Relaxed structures: TiSiC2

One point defect at a time was put into TiSiC2: C interstitial; Ti interstitial. The perfect cell has 28 atoms. Its lattice was held, and the atoms relaxed.

A neutral Ti interstitial in TiSiC2 (R3m), 28-atom cell, relaxed in PBE (VASP):
29
Lattice="4.7879 -0.9214 -5.37 3.1919 3.6857 5.37 1.596 -4.6072 5.37" pbc="T T T"
Si 3.21 -0.013 -2.059
Si 6.291 -0.032 -2.097
Si 4.787 -2.769 -1.973
C 3.352 -0.082 -0.196
C 6.636 -0.013 -0.197
C 4.859 -2.807 -0.099
Ti 6.405 -3.82 0.622
Ti 4.95 -0.916 0.566
Ti 6.36 1.87 0.644
Ti 1.828 -0.818 0.886
Si 4.859 0.868 2.445
C 3.14 1.865 2.524
C 6.376 -3.674 2.728
C 4.771 -0.984 2.706
C 6.437 1.856 2.736
C 3.248 -3.68 2.77
C 1.581 -0.933 2.875
C 7.958 -0.911 2.873
Si 6.374 -1.853 3.342
Si 3.199 -1.856 3.357
Ti 3.604 1.625 4.474
C 3.172 -1.979 5.219
C 6.423 -1.784 5.207
C 3.341 3.495 5.161
Ti 4.871 -2.819 5.847
C 4.745 0.944 5.88
Ti 6.43 0.017 6.081
Ti 3.223 -0.261 6.253
Si 4.821 -0.808 8.621
